Relaxed structures: Ti3Nb3Bi2

Films of Ti3Nb3Bi2 with (10-10) faces were cut to different thicknesses. Each has the bulk's composition, and bare surfaces. Indices refer to the conventional cell of the ordered crystal (R32). On the cubic axes of the simpler crystal in which Ti and Nb aren't told apart, (10-10) is of the type {211}. The in-plane lattice was held at the bulk's, and all atoms relaxed.

The (10-10) surface of Ti3Nb3Bi2 (R32), 4.3 Å film, relaxed in PBEsol:
16
Lattice="7.5022 0 0 0 9.0294 0 0 0 16.3308" pbc="T T F"
Bi 3.556 0.89 6.61
Bi 3.944 5.284 6.567
Ti 1.084 4.345 7.036
Nb 6.419 0.112 7.068
Ti 1.434 7.701 7.244
Nb 5.945 3.003 7.439
Nb 6.71 5.89 7.803
Ti 0.917 1.456 8.022
Ti 4.668 7.574 8.309
Nb 2.959 3.139 8.528
Nb 2.194 6.026 8.892
Ti 5.185 1.329 9.087
Ti 4.835 4.685 9.295
Nb 2.668 8.918 9.263
Bi 7.307 8.14 9.721
Bi 0.193 3.745 9.763

The (10-10) surface of Ti3Nb3Bi2 (R32), 6.5 Å film, relaxed in PBEsol:
24
Lattice="7.5022 0 0 0 9.0294 0 0 0 18.4965" pbc="T T F"
Ti 1.016 4.298 6.735
Nb 6.448 8.776 6.733
Bi 3.698 0.831 6.961
Bi 3.809 5.417 7.01
Nb 5.747 3.18 7.123
Ti 1.647 7.715 7.125
Ti 0.793 1.494 7.605
Nb 6.781 6.017 7.699
Nb 2.793 3.056 8.765
Ti 4.805 7.613 8.821
Ti 5.603 1.505 9.248
Bi 0.016 3.65 9.232
Nb 1.817 6.02 9.248
Bi 0.016 8.389 9.264
Ti 4.805 4.427 9.675
Nb 2.793 8.983 9.732
Nb 6.781 6.022 10.798
Ti 0.793 1.516 10.892
Ti 1.647 4.324 11.371
Nb 5.747 8.86 11.373
Bi 3.698 2.178 11.535
Bi 3.809 6.622 11.487
Nb 6.448 3.263 11.764
Ti 1.016 7.741 11.762

The (10-10) surface of Ti3Nb3Bi2 (R32), 8.7 Å film, relaxed in PBEsol:
32
Lattice="7.5022 0 0 0 9.0294 0 0 0 20.6622" pbc="T T F"
Bi 3.659 0.88 6.82
Ti 1.009 4.291 6.853
Bi 3.815 5.452 6.895
Nb 6.424 8.816 6.867
Nb 5.841 3.234 7.185
Ti 1.568 7.76 7.185
Ti 0.806 1.475 7.707
Nb 6.762 5.99 7.832
Nb 2.813 3.073 8.6
Ti 4.752 7.659 8.642
Ti 5.598 1.47 9.075
Nb 1.805 6.036 9.106
Bi 0.055 3.635 9.46
Bi 7.494 8.349 9.492
Ti 4.807 4.514 9.569
Nb 2.809 0.033 9.687
Nb 6.56 5.987 10.975
Ti 1.056 1.506 11.093
Bi 3.806 2.385 11.202
Bi 3.743 6.7 11.17
Ti 1.847 4.549 11.587
Nb 5.556 9.013 11.556
Ti 1.001 7.39 12.021
Nb 6.564 2.947 12.062
Nb 3.011 0.029 12.831
Ti 4.557 4.545 12.955
Nb 2.09 2.786 13.477
Ti 5.319 7.289 13.477
Bi 0.064 0.567 13.768
Ti 4.76 1.728 13.809
Bi 7.41 5.14 13.842
Nb 2.673 6.233 13.795

The (10-10) surface of Ti3Nb3Bi2 (R32), 10.8 Å film, relaxed in PBEsol:
40
Lattice="7.5022 0 0 0 9.0294 0 0 0 22.8279" pbc="T T F"
Ti 1.037 4.271 6.848
Bi 3.656 0.88 6.893
Bi 3.83 5.445 6.935
Nb 6.421 8.81 6.865
Nb 5.826 3.233 7.184
Ti 1.583 7.771 7.191
Ti 0.779 1.501 7.702
Nb 6.781 6.032 7.836
Nb 2.815 3.08 8.677
Ti 4.738 7.655 8.721
Ti 5.582 1.52 9.138
Nb 1.837 6.075 9.129
Bi 0.042 3.671 9.406
Bi 7.492 8.403 9.459
Ti 4.779 4.505 9.611
Nb 2.834 0.01 9.748
Nb 6.535 6.019 10.814
Ti 1.043 1.553 10.92
Nb 5.444 0 11.414
Bi 3.752 2.362 11.424
Ti 1.878 4.515 11.414
Bi 3.752 6.668 11.403
Ti 1.043 7.476 11.908
Nb 6.535 3.01 12.014
Nb 2.834 9.02 13.08
Ti 4.779 4.525 13.216
Bi 7.492 0.626 13.369
Bi 0.042 5.358 13.422
Nb 1.837 2.955 13.699
Ti 5.582 7.51 13.69
Ti 4.738 1.375 14.106
Nb 2.815 5.949 14.151
Nb 6.781 2.997 14.992
Ti 0.779 7.528 15.126
Ti 1.583 1.259 15.637
Nb 5.826 5.797 15.644
Bi 3.83 3.585 15.893
Bi 3.656 8.15 15.935
Nb 6.421 0.219 15.963
Ti 1.037 4.759 15.98
